Relaxed structures: Y4SnSbS2

Biaxial strain was applied to Y4SnSbS2 in the (010) plane. Positive strain is tensile. Indices refer to the conventional cell of the ordered crystal (P2/m). The atoms and the rest of the lattice relaxed, so that the only stress is the imposed one.

Y4SnSbS2 (P2/m), -0.8% biaxial strain in the (010) plane, relaxed in r2SCAN:
{"group": "P2/m", "cell": {"a": 7.15, "b": 4.192, "c": 7.177, "beta": 109.48}, "sites": [["S", "1e", 0.5, 0.5, 0], ["S", "1g", 0.5, 0, 0.5], ["Sb", "1f", 0, 0.5, 0.5], ["Sn", "1a", 0, 0, 0], ["Y", "2m", 0.267, 0, 0.7575], ["Y", "2n", 0.2659, 0.5, 0.2522]]}

Y4SnSbS2 (P2/m), -0.8% biaxial strain in the (010) plane, relaxed in PBEsol:
{"group": "P2/m", "cell": {"a": 7.062, "b": 4.091, "c": 7.098, "beta": 109.1}, "sites": [["S", "1f", 0, 0.5, 0.5], ["S", "1g", 0.5, 0, 0.5], ["Sb", "1e", 0.5, 0.5, 0], ["Sn", "1a", 0, 0, 0], ["Y", "2m", 0.2419, 0, 0.7274], ["Y", "2n", 0.257, 0.5, 0.2729]]}

Y4SnSbS2 (P2/m), -0.8% biaxial strain in the (010) plane, relaxed in HSE06:
{"group": "P2/m", "cell": {"a": 7.124, "b": 4.182, "c": 7.158, "beta": 109.55}, "sites": [["S", "1e", 0.5, 0.5, 0], ["S", "1g", 0.5, 0, 0.5], ["Sb", "1f", 0, 0.5, 0.5], ["Sn", "1a", 0, 0, 0], ["Y", "2m", 0.2671, 0, 0.7571], ["Y", "2n", 0.2661, 0.5, 0.2523]]}

Y4SnSbS2 (P2/m), -1.6% biaxial strain in the (010) plane, relaxed in r2SCAN:
{"group": "P2/m", "cell": {"a": 7.092, "b": 4.218, "c": 7.119, "beta": 109.48}, "sites": [["S", "1e", 0.5, 0.5, 0], ["S", "1g", 0.5, 0, 0.5], ["Sb", "1f", 0, 0.5, 0.5], ["Sn", "1a", 0, 0, 0], ["Y", "2m", 0.2677, 0, 0.7564], ["Y", "2n", 0.2662, 0.5, 0.2514]]}

Y4SnSbS2 (P2/m), -1.6% biaxial strain in the (010) plane, relaxed in PBEsol:
{"group": "P2/m", "cell": {"a": 7.005, "b": 4.124, "c": 7.041, "beta": 109.1}, "sites": [["S", "1f", 0, 0.5, 0.5], ["S", "1g", 0.5, 0, 0.5], ["Sb", "1e", 0.5, 0.5, 0], ["Sn", "1a", 0, 0, 0], ["Y", "2m", 0.2428, 0, 0.7272], ["Y", "2n", 0.2557, 0.5, 0.2726]]}

Y4SnSbS2 (P2/m), -1.6% biaxial strain in the (010) plane, relaxed in HSE06:
{"group": "P2/m", "cell": {"a": 7.066, "b": 4.208, "c": 7.1, "beta": 109.55}, "sites": [["S", "1e", 0.5, 0.5, 0], ["S", "1g", 0.5, 0, 0.5], ["Sb", "1f", 0, 0.5, 0.5], ["Sn", "1a", 0, 0, 0], ["Y", "2m", 0.2678, 0, 0.756], ["Y", "2n", 0.2664, 0.5, 0.2514]]}

Y4SnSbS2 (P2/m), -2.4% biaxial strain in the (010) plane, relaxed in r2SCAN:
{"group": "P2/m", "cell": {"a": 7.035, "b": 4.244, "c": 7.062, "beta": 109.48}, "sites": [["S", "1e", 0.5, 0.5, 0], ["S", "1g", 0.5, 0, 0.5], ["Sb", "1f", 0, 0.5, 0.5], ["Sn", "1a", 0, 0, 0], ["Y", "2m", 0.2683, 0, 0.7555], ["Y", "2n", 0.2665, 0.5, 0.2507]]}

Y4SnSbS2 (P2/m), -2.4% biaxial strain in the (010) plane, relaxed in PBEsol:
{"group": "P2/m", "cell": {"a": 6.948, "b": 4.155, "c": 6.984, "beta": 109.1}, "sites": [["S", "1f", 0, 0.5, 0.5], ["S", "1g", 0.5, 0, 0.5], ["Sb", "1e", 0.5, 0.5, 0], ["Sn", "1a", 0, 0, 0], ["Y", "2m", 0.2436, 0, 0.7269], ["Y", "2n", 0.2547, 0.5, 0.2725]]}

Y4SnSbS2 (P2/m), -2.4% biaxial strain in the (010) plane, relaxed in HSE06:
{"group": "P2/m", "cell": {"a": 7.009, "b": 4.234, "c": 7.043, "beta": 109.55}, "sites": [["S", "1e", 0.5, 0.5, 0], ["S", "1g", 0.5, 0, 0.5], ["Sb", "1f", 0, 0.5, 0.5], ["Sn", "1a", 0, 0, 0], ["Y", "2m", 0.2685, 0, 0.755], ["Y", "2n", 0.2667, 0.5, 0.2507]]}

Y4SnSbS2 (P2/m), -2.4% biaxial strain in the (010) plane, other dimensions held, relaxed in r2SCAN:
{"group": "P2/m", "cell": {"a": 7.035, "b": 4.166, "c": 7.062, "beta": 109.48}, "sites": [["S", "1e", 0.5, 0.5, 0], ["S", "1g", 0.5, 0, 0.5], ["Sb", "1f", 0, 0.5, 0.5], ["Sn", "1a", 0, 0, 0], ["Y", "2m", 0.269, 0, 0.7571], ["Y", "2n", 0.2677, 0.5, 0.2527]]}

Y4SnSbS2 (P2/m), -2.4% biaxial strain in the (010) plane, other dimensions held, relaxed in PBEsol:
{"group": "P2/m", "cell": {"a": 6.948, "b": 4.056, "c": 6.984, "beta": 109.1}, "sites": [["S", "1f", 0, 0.5, 0.5], ["S", "1g", 0.5, 0, 0.5], ["Sb", "1e", 0.5, 0.5, 0], ["Sn", "1a", 0, 0, 0], ["Y", "2m", 0.2421, 0, 0.7258], ["Y", "2n", 0.2574, 0.5, 0.2743]]}

Y4SnSbS2 (P2/m), -2.4% biaxial strain in the (010) plane, other dimensions held, relaxed in HSE06:
{"group": "P2/m", "cell": {"a": 7.009, "b": 4.157, "c": 7.043, "beta": 109.55}, "sites": [["S", "1e", 0.5, 0.5, 0], ["S", "1g", 0.5, 0, 0.5], ["Sb", "1f", 0, 0.5, 0.5], ["Sn", "1a", 0, 0, 0], ["Y", "2m", 0.2691, 0, 0.7566], ["Y", "2n", 0.2679, 0.5, 0.2527]]}
